Relaxed structures: Cs2Sn2O3

In Cs2Sn2O3, every Sn atom was replaced by Ge or Pb. Each began in the structure of Cs2Sn2O3, and the atoms and the lattice relaxed within its symmetry.

Cs2Sn2O3 (R-3m), relaxed in LDA (our DFT code):
{"group": "R-3m", "cell": {"a": 6.135, "c": 15.506}, "sites": [["Cs", "3a", 0, 0, 0], ["Cs", "3b", 0, 0, 0.5], ["O", "9d", 0, 0.5, 0.5], ["Sn", "6c", 0, 0, 0.2329]]}

Cs2Sn2O3 (R-3m), relaxed in GAM (VASP):
{"group": "R-3m", "cell": {"a": 6.431, "c": 16.933}, "sites": [["Cs", "3a", 0, 0, 0], ["Cs", "3b", 0, 0, 0.5], ["O", "9d", 0, 0.5, 0.5], ["Sn", "6c", 0, 0, 0.2255]]}

Cs2Sn2O3 (R-3m), relaxed in r2SCAN0 (our DFT code):
{"group": "R-3m", "cell": {"a": 6.189, "c": 16.295}, "sites": [["Cs", "3a", 0, 0, 0], ["Cs", "3b", 0, 0, 0.5], ["O", "9d", 0, 0.5, 0.5], ["Sn", "6c", 0, 0, 0.228]]}

Cs2Ge2O3 (R-3m), unstable to distortion according to a learned potential, relaxed in PBEsol (VASP):
{"group": "R-3m", "cell": {"a": 5.904, "c": 16.156}, "sites": [["Cs", "3a", 0, 0, 0], ["Cs", "3b", 0, 0, 0.5], ["Ge", "6c", 0, 0, 0.2208], ["O", "9d", 0, 0.5, 0.5]]}

Cs2Ge2O3 (R-3m), unstable to distortion according to a learned potential, relaxed in LDA (our DFT code):
{"group": "R-3m", "cell": {"a": 5.815, "c": 15.674}, "sites": [["Cs", "3a", 0, 0, 0], ["Cs", "3b", 0, 0, 0.5], ["Ge", "6c", 0, 0, 0.2227], ["O", "9d", 0, 0.5, 0.5]]}

Cs2Ge2O3 (R-3m), unstable to distortion according to a learned potential, relaxed in GAM (VASP):
{"group": "R-3m", "cell": {"a": 6.085, "c": 17.085}, "sites": [["Cs", "3a", 0, 0, 0], ["Cs", "3b", 0, 0, 0.5], ["Ge", "6c", 0, 0, 0.217], ["O", "9d", 0, 0.5, 0.5]]}

Cs2Ge2O3 (R-3m), unstable to distortion according to a learned potential, relaxed in r2SCAN+rVV10 (our DFT code):
{"group": "R-3m", "cell": {"a": 5.869, "c": 16.152}, "sites": [["Cs", "3a", 0, 0, 0], ["Cs", "3b", 0, 0, 0.5], ["Ge", "6c", 0, 0, 0.2207], ["O", "9d", 0, 0.5, 0.5]]}

Cs2Ge2O3 (R-3m), unstable to distortion according to a learned potential, relaxed in r2SCAN0 (our DFT code):
{"group": "R-3m", "cell": {"a": 5.841, "c": 16.555}, "sites": [["Cs", "3a", 0, 0, 0], ["Cs", "3b", 0, 0, 0.5], ["Ge", "6c", 0, 0, 0.2184], ["O", "9d", 0, 0.5, 0.5]]}

Cs2Ge2O3 (R-3m), unstable to distortion according to a learned potential, relaxed in HSE06 (VASP):
{"group": "R-3m", "cell": {"a": 5.901, "c": 16.79}, "sites": [["Cs", "3a", 0, 0, 0], ["Cs", "3b", 0, 0, 0.5], ["Ge", "6c", 0, 0, 0.2178], ["O", "9d", 0, 0.5, 0.5]]}

Cs2Pb2O3 (R-3m), relaxed in PBEsol (VASP):
{"group": "R-3m", "cell": {"a": 6.451, "c": 15.586}, "sites": [["Cs", "3a", 0, 0, 0], ["Cs", "3b", 0, 0, 0.5], ["O", "9d", 0, 0.5, 0.5], ["Pb", "6c", 0, 0, 0.2377]]}

Cs2Pb2O3 (R-3m), relaxed in LDA (our DFT code):
{"group": "R-3m", "cell": {"a": 6.33, "c": 15.207}, "sites": [["Cs", "3a", 0, 0, 0], ["Cs", "3b", 0, 0, 0.5], ["O", "9d", 0, 0.5, 0.5], ["Pb", "6c", 0, 0, 0.2401]]}

Cs2Pb2O3 (R-3m), relaxed in GAM (VASP):
{"group": "R-3m", "cell": {"a": 6.692, "c": 16.344}, "sites": [["Cs", "3a", 0, 0, 0], ["Cs", "3b", 0, 0, 0.5], ["O", "9d", 0, 0.5, 0.5], ["Pb", "6c", 0, 0, 0.2328]]}

Cs2Pb2O3 (R-3m), relaxed in r2SCAN+rVV10 (our DFT code):
{"group": "R-3m", "cell": {"a": 6.403, "c": 15.593}, "sites": [["Cs", "3a", 0, 0, 0], ["Cs", "3b", 0, 0, 0.5], ["O", "9d", 0, 0.5, 0.5], ["Pb", "6c", 0, 0, 0.2383]]}

Cs2Pb2O3 (R-3m), relaxed in r2SCAN0 (our DFT code):
{"group": "R-3m", "cell": {"a": 6.399, "c": 15.855}, "sites": [["Cs", "3a", 0, 0, 0], ["Cs", "3b", 0, 0, 0.5], ["O", "9d", 0, 0.5, 0.5], ["Pb", "6c", 0, 0, 0.2355]]}

Cs2Pb2O3 (R-3m), relaxed in HSE06 (VASP):
{"group": "R-3m", "cell": {"a": 6.485, "c": 16.018}, "sites": [["Cs", "3a", 0, 0, 0], ["Cs", "3b", 0, 0, 0.5], ["O", "9d", 0, 0.5, 0.5], ["Pb", "6c", 0, 0, 0.2344]]}

Cs2Ge2O3 (R-3m), held on the lattice of Cs2Sn2O3, relaxed in r2SCAN (our DFT code):
{"group": "R-3m", "cell": {"a": 6.245, "c": 16.329}, "sites": [["Cs", "3a", 0, 0, 0], ["Cs", "3b", 0, 0, 0.5], ["Ge", "6c", 0, 0, 0.2163], ["O", "9d", 0, 0.5, 0.5]]}

Cs2Ge2O3 (R-3m), held on the lattice of Cs2Sn2O3, relaxed in PBEsol (VASP):
{"group": "R-3m", "cell": {"a": 6.236, "c": 15.923}, "sites": [["Cs", "3a", 0, 0, 0], ["Cs", "3b", 0, 0, 0.5], ["Ge", "6c", 0, 0, 0.2181], ["O", "9d", 0, 0.5, 0.5]]}

Cs2Ge2O3 (R-3m), held on the lattice of Cs2Sn2O3, relaxed in LDA (our DFT code):
{"group": "R-3m", "cell": {"a": 6.135, "c": 15.507}, "sites": [["Cs", "3a", 0, 0, 0], ["Cs", "3b", 0, 0, 0.5], ["Ge", "6c", 0, 0, 0.2198], ["O", "9d", 0, 0.5, 0.5]]}

Cs2Ge2O3 (R-3m), held on the lattice of Cs2Sn2O3, relaxed in GAM (VASP):
{"group": "R-3m", "cell": {"a": 6.431, "c": 16.94}, "sites": [["Cs", "3a", 0, 0, 0], ["Cs", "3b", 0, 0, 0.5], ["Ge", "6c", 0, 0, 0.2142], ["O", "9d", 0, 0.5, 0.5]]}

Cs2Ge2O3 (R-3m), held on the lattice of Cs2Sn2O3, relaxed in r2SCAN+rVV10 (our DFT code):
{"group": "R-3m", "cell": {"a": 6.203, "c": 15.973}, "sites": [["Cs", "3a", 0, 0, 0], ["Cs", "3b", 0, 0, 0.5], ["Ge", "6c", 0, 0, 0.2181], ["O", "9d", 0, 0.5, 0.5]]}

Cs2Ge2O3 (R-3m), held on the lattice of Cs2Sn2O3, relaxed in r2SCAN0 (our DFT code):
{"group": "R-3m", "cell": {"a": 6.189, "c": 16.296}, "sites": [["Cs", "3a", 0, 0, 0], ["Cs", "3b", 0, 0, 0.5], ["Ge", "6c", 0, 0, 0.216], ["O", "9d", 0, 0.5, 0.5]]}

Cs2Ge2O3 (R-3m), held on the lattice of Cs2Sn2O3, relaxed in HSE06 (VASP):
{"group": "R-3m", "cell": {"a": 6.256, "c": 16.487}, "sites": [["Cs", "3a", 0, 0, 0], ["Cs", "3b", 0, 0, 0.5], ["Ge", "6c", 0, 0, 0.2154], ["O", "9d", 0, 0.5, 0.5]]}
